Relaxed structures: Au

Films of Au with (311) faces were cut to different thicknesses. Each has the bulk's composition, and bare surfaces. The in-plane lattice was held at the bulk's, and all atoms relaxed.

The (311) surface of Au (Fm-3m), 3.7 Å film, relaxed in PBEsol (VASP):
3
Lattice="2.8855 0 0 -1.4427 4.785 0 0 0 15.4612" pbc="T T F"
Au 0 2.509 6.59
Au 1.443 0.435 7.731
Au 1.443 3.146 8.871

The (311) surface of Au (Fm-3m), 6.2 Å film, relaxed in PBEsol (VASP):
5
Lattice="2.8855 0 0 -1.4427 4.785 0 0 0 17.9224" pbc="T T F"
Au 0 2.441 6.633
Au 1.443 0.284 7.594
Au 1.443 3.045 8.961
Au 0 1.021 10.328
Au 0 3.649 11.289

The (311) surface of Au (Fm-3m), 8.6 Å film, relaxed in PBEsol (VASP):
7
Lattice="2.8855 0 0 -1.4427 4.785 0 0 0 20.3836" pbc="T T F"
Au 0 2.501 6.647
Au 1.443 0.331 7.616
Au 1.443 3.049 8.992
Au 0 0.87 10.192
Au 0 3.476 11.392
Au 1.443 1.409 12.768
Au 1.443 4.024 13.736

The (311) surface of Au (Fm-3m), 11.1 Å film, relaxed in PBEsol (VASP):
9
Lattice="2.8855 0 0 -1.4427 4.785 0 0 0 22.8448" pbc="T T F"
Au 0 2.479 6.657
Au 1.443 0.313 7.614
Au 1.443 3.054 9.005
Au 0 0.872 10.174
Au 0 3.48 11.422
Au 1.443 1.303 12.671
Au 1.443 3.906 13.84
Au 0 1.862 15.231
Au 0 4.481 16.188
